Relaxed structures: Ta5As4

Films of Ta5As4 with (110) faces were cut to different thicknesses. Each has the bulk's composition, and bare surfaces. The in-plane lattice was held at the bulk's, and all atoms relaxed.

The (110) surface of Ta5As4 (I4/m), 6.9 Å film, relaxed in PBEsol:
9
Lattice="7.1252 0.0003 0 -0.8066 3.2926 0 0 0 17.6811" pbc="T T F"
As 1.108 2.016 6.511
Ta 5.912 3.193 6.737
As 4.443 1.088 7.184
Ta 2.221 0.544 8.419
Ta -0.403 1.646 8.841
Ta 4.097 2.749 9.262
As 1.875 2.204 10.497
Ta 0.406 0.1 10.944
As 5.211 1.276 11.17

The (110) surface of Ta5As4 (I4/m), 13.8 Å film, relaxed in PBEsol:
18
Lattice="7.1252 0.0003 0 -0.8066 3.2926 0 0 0 24.6015" pbc="T T F"
As 1.162 2.03 6.487
Ta 5.953 3.203 6.755
As 4.473 1.096 7.175
Ta 2.271 0.556 8.41
Ta -0.366 1.656 8.83
Ta 4.138 2.759 9.261
As 1.896 2.21 10.467
Ta 0.451 0.111 11.09
As 5.179 1.269 11.164
As 1.543 0.378 13.437
Ta 6.271 1.536 13.512
As 4.019 2.73 14.135
Ta 1.778 2.181 15.34
Ta 6.281 3.284 15.772
Ta 4.451 1.09 16.191
As 2.249 0.551 17.426
Ta -0.038 1.736 17.846
As 4.753 2.909 18.114

The (110) surface of Ta5As4 (I4/m), 20.8 Å film, relaxed in PBEsol:
27
Lattice="7.1252 0.0003 0 -0.8066 3.2926 0 0 0 31.5218" pbc="T T F"
As 1.172 2.032 6.482
Ta 5.963 3.206 6.752
As 4.482 1.098 7.174
Ta 2.279 0.558 8.403
Ta -0.354 1.658 8.829
Ta 4.15 2.762 9.258
As 1.909 2.213 10.46
Ta 0.465 0.114 11.095
As 5.191 1.272 11.162
As 1.579 0.387 13.427
Ta 6.304 1.544 13.512
As 4.044 2.736 14.125
Ta 1.792 2.184 15.337
Ta 0 0 15.761
Ta 4.527 1.109 16.185
As 2.274 0.557 17.396
Ta 0.015 1.749 18.01
As 4.74 2.906 18.095
As 1.128 2.021 20.359
Ta 5.853 3.179 20.427
As 4.41 1.08 21.062
Ta 2.169 0.531 22.263
Ta 6.672 1.634 22.693
Ta 4.04 2.735 23.119
As 1.836 2.195 24.348
Ta 0.356 0.087 24.77
As 5.147 1.261 25.04
